Computed properties of W2PtIr (Amm2)

W2PtIr was built from W2PtAg (Amm2; itself made from MoPt by substitution) by replacing Ag by Ir.

Method
The geometry is from r2SCAN (500 eV cutoff) under symmetry constraints. Values from PBEsol follow a separate relaxation.

Computing times, on virtual CPUs of a shared Intel Xeon server
Method | k-points | One run
r2SCAN | 8×8×8 | 4.3 min on 1 CPU
PBEsol | 8×8×8 | 2.7 min on 1 CPU
r2SCAN+SOC | 8×8×8 | 2.6 min on 4 CPUs
HSE06 | 7×7×7 | 92 s on 8 CPUs
One run is the wall time to compute the 8-atom cell from scratch, at fixed geometry with those k-points, plus any analysis of its bands, orbitals and charges, which differs between methods.

The resistivity is only the part that phonons cause in a perfect, ordered crystal, by the Boltzmann equation with harmonic phonons and no thermal expansion. In tests, half of 74 compounds measured 1.1 to 2 times r2SCAN's value, or 1.2 to 2.1 times PBEsol's, in part from their defects. A quarter measured more, carbides often several times as much, and a few about a third less than was computed. Spin-orbit coupling is left out, and can matter with Ir or Pt or W: in tests with Ta, W, Re, Ir and Pt, leaving it out put the resistivity 4 to 36% low. With a mean free path under about 3 nm a real metal's resistivity begins to saturate. That is left out, and may be why PBEsol puts titanium's and vanadium's about 25% high. Vanadium's is 60% high in r2SCAN, which makes its coupling too strong. The mean over directions is the inverse of the mean conductivity, and is near a polycrystal's value.

Structure
The crystal is orthorhombic, Amm2 (No. 38), with a = 4.498 Å, b = 5.569 Å, c = 9.669 Å. Its sites are Ir 2a (0, 0, 0.837), 2b (1/2, 0, 0.168); W 2a (0, 0, 0.329), 2b (1/2, 0, 0.670), 4d (0, 0.256, 0.080); Pt 4e (1/2, 0.245, 0.418).

Properties
Method | Formation energy (eV/atom) | Volume per atom (Å³) | Resistivity from phonons at 300 K (mean over directions), in μΩ cm | Bulk modulus (GPa)
r2SCAN | −0.132 | 15.14 | 59.4 | n/a
PBEsol | −0.165 | 14.95 | 51.2 | 338

It has no band gap in r2SCAN. It has none in HSE06 either. The machine-learned potential SevenNet-0 has no result, as its cell changes shape by over a third as it relaxes.

Stability
At 0 K, r2SCAN finds no imaginary vibration in a supercell of 96 atoms.